Relaxed structures: LaY5Bi6

A uniaxial stress strained LaY5Bi6 along [100]. Positive strain is tensile. Indices refer to the conventional cell of the ordered crystal (C2/m). On the cubic axes of the simpler crystal in which Y and La aren't told apart, [100] is of the type <211>. The atoms and the rest of the lattice relaxed, so that the only stress is the imposed one.

LaY5Bi6 (C2/m), relaxed in PBEsol (VASP):
{"group": "C2/m", "cell": {"a": 7.703, "b": 13.348, "c": 7.714, "beta": 109.51}, "sites": [["Bi", "4i", 0.243, 0.5, 0.2519], ["Bi", "8j", 0.2444, 0.3298, 0.7445], ["La", "2a", 0, 0, 0], ["Y", "2d", 0, 0.5, 0.5], ["Y", "4g", 0, 0.3322, 0], ["Y", "4h", 0, 0.1633, 0.5]]}

LaY5Bi6 (C2/m), -0.8% uniaxial strain along [100], relaxed in r2SCAN (VASP):
{"group": "C2/m", "cell": {"a": 7.75, "b": 13.558, "c": 7.839, "beta": 109.47}, "sites": [["Bi", "4i", 0.2433, 0.5, 0.2526], ["Bi", "8j", 0.2446, 0.3298, 0.7449], ["La", "2a", 0, 0, 0], ["Y", "2d", 0, 0.5, 0.5], ["Y", "4g", 0, 0.3323, 0], ["Y", "4h", 0, 0.1639, 0.5]]}

LaY5Bi6 (C2/m), -0.8% uniaxial strain along [100], relaxed in PBEsol (VASP):
{"group": "C2/m", "cell": {"a": 7.642, "b": 13.375, "c": 7.741, "beta": 109.54}, "sites": [["Bi", "4i", 0.2428, 0.5, 0.2518], ["Bi", "8j", 0.2443, 0.3298, 0.7445], ["La", "2a", 0, 0, 0], ["Y", "2d", 0, 0.5, 0.5], ["Y", "4g", 0, 0.3321, 0], ["Y", "4h", 0, 0.1632, 0.5]]}

LaY5Bi6 (C2/m), -1.6% uniaxial strain along [100], relaxed in r2SCAN (VASP):
{"group": "C2/m", "cell": {"a": 7.687, "b": 13.584, "c": 7.86, "beta": 109.47}, "sites": [["Bi", "4i", 0.2432, 0.5, 0.2525], ["Bi", "8j", 0.2446, 0.3298, 0.7448], ["La", "2a", 0, 0, 0], ["Y", "2d", 0, 0.5, 0.5], ["Y", "4g", 0, 0.3322, 0], ["Y", "4h", 0, 0.1638, 0.5]]}

LaY5Bi6 (C2/m), -1.6% uniaxial strain along [100], relaxed in PBEsol (VASP):
{"group": "C2/m", "cell": {"a": 7.58, "b": 13.404, "c": 7.767, "beta": 109.59}, "sites": [["Bi", "4i", 0.2427, 0.5, 0.2518], ["Bi", "8j", 0.2443, 0.3298, 0.7444], ["La", "2a", 0, 0, 0], ["Y", "2d", 0, 0.5, 0.5], ["Y", "4g", 0, 0.3319, 0], ["Y", "4h", 0, 0.1631, 0.5]]}

LaY5Bi6 (C2/m), -2.4% uniaxial strain along [100], relaxed in r2SCAN (VASP):
{"group": "C2/m", "cell": {"a": 7.625, "b": 13.612, "c": 7.882, "beta": 109.49}, "sites": [["Bi", "4i", 0.2431, 0.5, 0.2525], ["Bi", "8j", 0.2446, 0.3298, 0.7448], ["La", "2a", 0, 0, 0], ["Y", "2d", 0, 0.5, 0.5], ["Y", "4g", 0, 0.3321, 0], ["Y", "4h", 0, 0.1638, 0.5]]}

LaY5Bi6 (C2/m), -2.4% uniaxial strain along [100], relaxed in PBEsol (VASP):
{"group": "C2/m", "cell": {"a": 7.518, "b": 13.436, "c": 7.793, "beta": 109.65}, "sites": [["Bi", "4i", 0.2425, 0.5, 0.2517], ["Bi", "8j", 0.2442, 0.3298, 0.7444], ["La", "2a", 0, 0, 0], ["Y", "2d", 0, 0.5, 0.5], ["Y", "4g", 0, 0.3318, 0], ["Y", "4h", 0, 0.163, 0.5]]}

LaY5Bi6 (C2/m), -2.4% uniaxial strain along [100], other dimensions held, relaxed in r2SCAN (VASP):
{"group": "C2/m", "cell": {"a": 7.625, "b": 13.528, "c": 7.795, "beta": 109.05}, "sites": [["Bi", "4i", 0.2431, 0.5, 0.2524], ["Bi", "8j", 0.2445, 0.3298, 0.7448], ["La", "2a", 0, 0, 0], ["Y", "2d", 0, 0.5, 0.5], ["Y", "4g", 0, 0.3322, 0], ["Y", "4h", 0, 0.1638, 0.5]]}

LaY5Bi6 (C2/m), -2.4% uniaxial strain along [100], other dimensions held, relaxed in PBEsol (VASP):
{"group": "C2/m", "cell": {"a": 7.518, "b": 13.348, "c": 7.693, "beta": 109.07}, "sites": [["Bi", "4i", 0.2425, 0.5, 0.2516], ["Bi", "8j", 0.2442, 0.3298, 0.7443], ["La", "2a", 0, 0, 0], ["Y", "2d", 0, 0.5, 0.5], ["Y", "4g", 0, 0.3318, 0], ["Y", "4h", 0, 0.1631, 0.5]]}
